Relaxed structures: Ti5V3C4

One point defect at a time was put into Ti5V3C4: C vacancy (site 4 of 4); Ti vacancy (site 2 of 5); V vacancy (site 2 of 3). The perfect cell has 36 atoms. Its lattice was held, and the atoms relaxed.

Ti5V3C4 (Cm), relaxed in r2SCAN:
{"group": "Cm", "cell": {"a": 10.039, "b": 3.04, "c": 10.242, "beta": 110.07}, "sites": [["C", "2a", 0.2418, 0, 0.3731], ["C", "2a", 0.2498, 0.5, 0.1207], ["C", "2a", 0.2502, 0, 0.8798], ["C", "2a", 0.2514, 0.5, 0.6246], ["Ti", "2a", 0.1185, 0, 0.1607], ["Ti", "2a", 0.13, 0, 0.6694], ["Ti", "2a", 0.3718, 0, 0.5814], ["Ti", "2a", 0.372, 0.5, 0.3309], ["Ti", "2a", 0.3801, 0.5, 0.8386], ["V", "2a", 0.1346, 0.5, 0.421], ["V", "2a", 0.1354, 0.5, 0.9194], ["V", "2a", 0.3644, 0, 0.0805]]}

Ti5V3C4 (Cm), relaxed in PBEsol:
{"group": "Cm", "cell": {"a": 9.668, "b": 3.02, "c": 10.232, "beta": 106.01}, "sites": [["C", "2a", 0.2388, 0, 0.3725], ["C", "2a", 0.2496, 0.5, 0.1213], ["C", "2a", 0.2504, 0, 0.879], ["C", "2a", 0.2549, 0.5, 0.6263], ["Ti", "2a", 0.1182, 0, 0.1677], ["Ti", "2a", 0.1313, 0, 0.6785], ["Ti", "2a", 0.3694, 0.5, 0.3225], ["Ti", "2a", 0.3736, 0, 0.57], ["Ti", "2a", 0.3804, 0.5, 0.8306], ["V", "2a", 0.1339, 0.5, 0.4322], ["V", "2a", 0.1364, 0.5, 0.9279], ["V", "2a", 0.3631, 0, 0.0716]]}

A neutral C vacancy (site 4 of 4) in Ti5V3C4 (Cm), 36-atom cell, relaxed in r2SCAN:
35
Lattice="-5.0056 -4.5595 0.3705 -5.0056 4.5595 0.3705 2.7956 0 -9.8528" pbc="T T T"
V -3.768 -2.973 -8.572
V -3.768 0 -8.576
V -3.768 2.973 -8.572
C -5.06 -1.499 -8.113
C -5.06 1.499 -8.113
Ti -1.533 -1.572 -8.003
Ti -1.533 1.572 -8.003
Ti -6.479 0 -7.618
Ti 0.555 0 -6.655
Ti -4.46 -1.528 -6.143
Ti -4.46 1.528 -6.143
C -0.788 -1.51 -6.005
C -0.788 1.51 -6.005
C -5.796 0 -5.606
Ti -2.124 -3.043 -5.457
Ti -2.092 0 -5.479
Ti -2.124 3.043 -5.457
V -5.183 -3.041 -3.72
V -5.185 0 -3.707
V -5.183 3.041 -3.72
C -1.373 0 -3.5
C -6.378 -1.525 -3.127
C -6.378 1.525 -3.127
Ti -2.786 -1.513 -2.957
Ti -2.786 1.513 -2.957
Ti -7.789 0 -2.601
Ti -0.746 0 -1.48
Ti -5.712 -1.517 -1.117
Ti -5.712 1.517 -1.117
C -2.151 -1.516 -0.984
C -2.151 1.516 -0.984
C -7.138 0 -0.627
V -3.396 -3.043 -0.51
V -3.396 3.043 -0.51
V -3.343 0 -0.273

A neutral C vacancy (site 4 of 4) in Ti5V3C4 (Cm), 36-atom cell, relaxed in PBEsol:
35
Lattice="-4.829 -4.5298 0.2144 -4.829 4.5298 0.2144 2.3825 0 -9.9509" pbc="T T T"
V -3.916 -3.01 -8.947
V -3.904 0 -8.944
V -3.916 3.01 -8.947
C -5.15 -1.5 -8.426
C -5.15 1.5 -8.426
Ti -1.754 -1.552 -8.113
Ti -1.754 1.552 -8.113
Ti -6.538 0 -7.884
Ti 0.349 0 -6.833
Ti -4.499 -1.518 -6.49
Ti -4.499 1.518 -6.49
C -0.977 -1.501 -6.151
C -0.977 1.501 -6.151
C -5.805 0 -5.912
Ti -2.242 0 -5.555
Ti -2.268 -3.023 -5.519
Ti -2.268 3.023 -5.519
V -5.104 -3.027 -4.063
V -5.104 3.027 -4.063
V -5.099 0 -4.039
C -1.432 0 -3.617
C -6.246 -1.516 -3.391
C -6.246 1.516 -3.391
Ti -2.795 -1.509 -3.038
Ti -2.795 1.509 -3.038
Ti -7.621 0 -2.822
Ti -0.761 0 -1.616
Ti -5.547 -1.504 -1.402
Ti -5.547 1.504 -1.402
C -2.124 -1.508 -1.089
C -2.124 1.508 -1.089
C -6.923 0 -0.87
V -3.312 -3.024 -0.543
V -3.312 3.024 -0.543
V -3.273 0 -0.326

A neutral Ti vacancy (site 2 of 5) in Ti5V3C4 (Cm), 36-atom cell, relaxed in r2SCAN:
35
Lattice="-5.0056 -4.5595 0.3705 -5.0056 4.5595 0.3705 2.7956 0 -9.8528" pbc="T T T"
V -3.82 -3.033 -8.593
V -3.82 3.033 -8.593
V -3.797 0 -8.544
C -0.083 0 -8.513
C -5.071 -1.512 -8.111
C -5.071 1.512 -8.111
Ti -1.483 -1.534 -7.996
Ti -1.483 1.534 -7.996
Ti -6.483 0 -7.595
Ti 0.526 0 -6.568
Ti -4.452 -1.528 -6.125
Ti -4.452 1.528 -6.125
C -0.802 -1.521 -5.984
C -0.802 1.521 -5.984
C -5.803 0 -5.554
Ti -2.103 0 -5.467
Ti -2.105 -3.045 -5.387
Ti -2.105 3.045 -5.387
V -5.133 -3.089 -3.73
V -5.133 3.089 -3.73
V -5.177 0 -3.628
C -1.335 0 -3.489
C -6.273 -1.599 -3.144
C -6.273 1.599 -3.144
Ti -2.759 -1.512 -2.984
Ti -2.759 1.512 -2.984
Ti -0.749 0 -1.462
Ti -5.764 -1.494 -1.15
Ti -5.764 1.494 -1.15
C -2.173 -1.544 -1.019
C -2.173 1.544 -1.019
C -7.167 0 -0.606
V -3.408 -3.088 -0.531
V -3.425 0 -0.546
V -3.408 3.088 -0.531

A neutral Ti vacancy (site 2 of 5) in Ti5V3C4 (Cm), 36-atom cell, relaxed in PBEsol:
35
Lattice="-4.829 -4.5298 0.2144 -4.829 4.5298 0.2144 2.3825 0 -9.9509" pbc="T T T"
V -3.951 -3.018 -8.972
V -3.951 3.018 -8.972
V -3.933 0 -8.943
C -0.349 0 -8.66
C -5.158 -1.506 -8.424
C -5.158 1.506 -8.424
Ti -1.703 -1.523 -8.103
Ti -1.703 1.523 -8.103
Ti -6.525 0 -7.865
Ti 0.325 0 -6.736
Ti -4.488 -1.516 -6.467
Ti -4.488 1.516 -6.467
C -0.992 -1.518 -6.122
C -0.992 1.518 -6.122
C -5.79 0 -5.859
Ti -2.252 -3.045 -5.452
Ti -2.252 0 -5.518
Ti -2.252 3.045 -5.452
V -5.052 -3.069 -4.071
V -5.052 3.069 -4.071
V -5.106 0 -3.958
C -1.391 0 -3.601
C -6.179 -1.568 -3.403
C -6.179 1.568 -3.403
Ti -2.776 -1.515 -3.048
Ti -2.776 1.515 -3.048
Ti -0.737 0 -1.612
Ti -5.605 -1.474 -1.431
Ti -5.605 1.474 -1.431
C -2.126 -1.524 -1.112
C -2.126 1.524 -1.112
C -6.995 0 -0.888
V -3.336 -3.048 -0.568
V -3.343 0 -0.574
V -3.336 3.048 -0.568

A neutral V vacancy (site 2 of 3) in Ti5V3C4 (Cm), 36-atom cell, relaxed in r2SCAN:
35
Lattice="-5.0056 -4.5595 0.3705 -5.0056 4.5595 0.3705 2.7956 0 -9.8528" pbc="T T T"
V -3.781 -3.03 -8.581
V -3.777 0 -8.607
V -3.781 3.03 -8.581
C -0.015 0 -8.445
C -5.049 -1.512 -8.127
C -5.049 1.512 -8.127
Ti -1.446 -1.52 -7.969
Ti -1.446 1.52 -7.969
Ti -6.475 0 -7.665
Ti 0.607 0 -6.479
Ti -4.447 -1.485 -6.151
Ti -4.447 1.485 -6.151
C -0.737 -1.538 -5.941
C -0.737 1.538 -5.941
C -5.8 0 -5.685
Ti -2.066 0 -5.507
Ti -2.047 -3.057 -5.42
Ti -2.047 3.057 -5.42
V -5.236 -3.1 -3.632
V -5.236 3.1 -3.632
C -1.49 0 -3.489
C -6.411 -1.617 -3.108
C -6.411 1.617 -3.108
Ti -2.874 -1.484 -2.929
Ti -2.874 1.484 -2.929
Ti -7.729 0 -2.658
Ti -0.762 0 -1.479
Ti -5.742 -1.536 -1.158
Ti -5.742 1.536 -1.158
C -2.165 -1.519 -0.99
C -2.165 1.519 -0.99
C -7.132 0 -0.673
V -3.417 -3.052 -0.54
V -3.417 3.052 -0.54
V -3.401 0 -0.445

A neutral V vacancy (site 2 of 3) in Ti5V3C4 (Cm), 36-atom cell, relaxed in PBEsol:
35
Lattice="-4.829 -4.5298 0.2144 -4.829 4.5298 0.2144 2.3825 0 -9.9509" pbc="T T T"
V -3.935 -3.014 -8.964
V -3.927 0 -8.978
V -3.935 3.014 -8.964
C -0.312 0 -8.622
C -5.15 -1.505 -8.433
C -5.15 1.505 -8.433
Ti -1.685 -1.518 -8.081
Ti -1.685 1.518 -8.081
Ti -6.524 0 -7.941
Ti 0.389 0 -6.705
Ti -4.486 -1.481 -6.487
Ti -4.486 1.481 -6.487
C -0.92 -1.519 -6.095
C -0.92 1.519 -6.095
C -5.807 0 -5.971
Ti -2.215 0 -5.57
Ti -2.195 -3.034 -5.482
Ti -2.195 3.034 -5.482
V -5.13 -3.058 -3.981
V -5.13 3.058 -3.981
C -1.529 0 -3.607
C -6.238 -1.575 -3.379
C -6.238 1.575 -3.379
Ti -2.884 -1.483 -3.011
Ti -2.884 1.483 -3.011
Ti -7.554 0 -2.884
Ti -0.773 0 -1.625
Ti -5.577 -1.517 -1.432
Ti -5.577 1.517 -1.432
C -2.134 -1.508 -1.099
C -2.134 1.508 -1.099
C -6.933 0 -0.919
V -3.336 -3.03 -0.576
V -3.336 3.03 -0.576
V -3.343 0 -0.51
